Relaxed structures: Cr8Ru

Biaxial strain was applied to Cr8Ru in the (001) plane. Positive strain is tensile. The atoms and the rest of the lattice relaxed, so that the only stress is the imposed one.

Cr8Ru (I4/mmm), relaxed in r2SCAN (VASP):
{"group": "I4/mmm", "cell": {"a": 8.549, "c": 2.845}, "sites": [["Cr", "8h", 0.1729, 0.1729, 0.5], ["Cr", "8i", 0, 0.3352, 0], ["Ru", "2a", 0, 0, 0]]}

Cr8Ru (I4/mmm), -3% biaxial strain in the (001) plane, relaxed in r2SCAN (VASP):
{"group": "I4/mmm", "cell": {"a": 8.293, "c": 2.904}, "sites": [["Cr", "8h", 0.1725, 0.1725, 0.5], ["Cr", "8i", 0, 0.3351, 0], ["Ru", "2a", 0, 0, 0]]}

Cr8Ru (I4/mmm), -3% biaxial strain in the (001) plane, relaxed in PBEsol (VASP):
{"group": "I4/mmm", "cell": {"a": 8.266, "c": 2.9}, "sites": [["Cr", "8h", 0.1721, 0.1721, 0.5], ["Cr", "8i", 0, 0.3346, 0], ["Ru", "2a", 0, 0, 0]]}

Cr8Ru (I4/mmm), -1.5% biaxial strain in the (001) plane, relaxed in r2SCAN (VASP):
{"group": "I4/mmm", "cell": {"a": 8.421, "c": 2.873}, "sites": [["Cr", "8h", 0.1727, 0.1727, 0.5], ["Cr", "8i", 0, 0.3352, 0], ["Ru", "2a", 0, 0, 0]]}

Cr8Ru (I4/mmm), -1.5% biaxial strain in the (001) plane, relaxed in PBEsol (VASP):
{"group": "I4/mmm", "cell": {"a": 8.394, "c": 2.865}, "sites": [["Cr", "8h", 0.1724, 0.1724, 0.5], ["Cr", "8i", 0, 0.3347, 0], ["Ru", "2a", 0, 0, 0]]}

Cr8Ru (I4/mmm), +1.5% biaxial strain in the (001) plane, relaxed in r2SCAN (VASP):
{"group": "I4/mmm", "cell": {"a": 8.678, "c": 2.818}, "sites": [["Cr", "8h", 0.1732, 0.1732, 0.5], ["Cr", "8i", 0, 0.3353, 0], ["Ru", "2a", 0, 0, 0]]}

Cr8Ru (I4/mmm), +1.5% biaxial strain in the (001) plane, relaxed in PBEsol (VASP):
{"group": "I4/mmm", "cell": {"a": 8.65, "c": 2.806}, "sites": [["Cr", "8h", 0.1728, 0.1728, 0.5], ["Cr", "8i", 0, 0.3349, 0], ["Ru", "2a", 0, 0, 0]]}

Cr8Ru (I4/mmm), +3% biaxial strain in the (001) plane, relaxed in r2SCAN (VASP):
{"group": "I4/mmm", "cell": {"a": 8.806, "c": 2.793}, "sites": [["Cr", "8h", 0.1734, 0.1734, 0.5], ["Cr", "8i", 0, 0.3355, 0], ["Ru", "2a", 0, 0, 0]]}

Cr8Ru (I4/mmm), +3% biaxial strain in the (001) plane, relaxed in PBEsol (VASP):
{"group": "I4/mmm", "cell": {"a": 8.777, "c": 2.779}, "sites": [["Cr", "8h", 0.173, 0.173, 0.5], ["Cr", "8i", 0, 0.3349, 0], ["Ru", "2a", 0, 0, 0]]}

Cr8Ru (I4/mmm), +3% biaxial strain in the (001) plane, other dimensions held, relaxed in r2SCAN (VASP):
{"group": "I4/mmm", "cell": {"a": 8.806, "c": 2.845}, "sites": [["Cr", "8h", 0.1733, 0.1733, 0.5], ["Cr", "8i", 0, 0.3356, 0], ["Ru", "2a", 0, 0, 0]]}

Cr8Ru (I4/mmm), +3% biaxial strain in the (001) plane, other dimensions held, relaxed in PBEsol (VASP):
{"group": "I4/mmm", "cell": {"a": 8.777, "c": 2.835}, "sites": [["Cr", "8h", 0.173, 0.173, 0.5], ["Cr", "8i", 0, 0.3351, 0], ["Ru", "2a", 0, 0, 0]]}
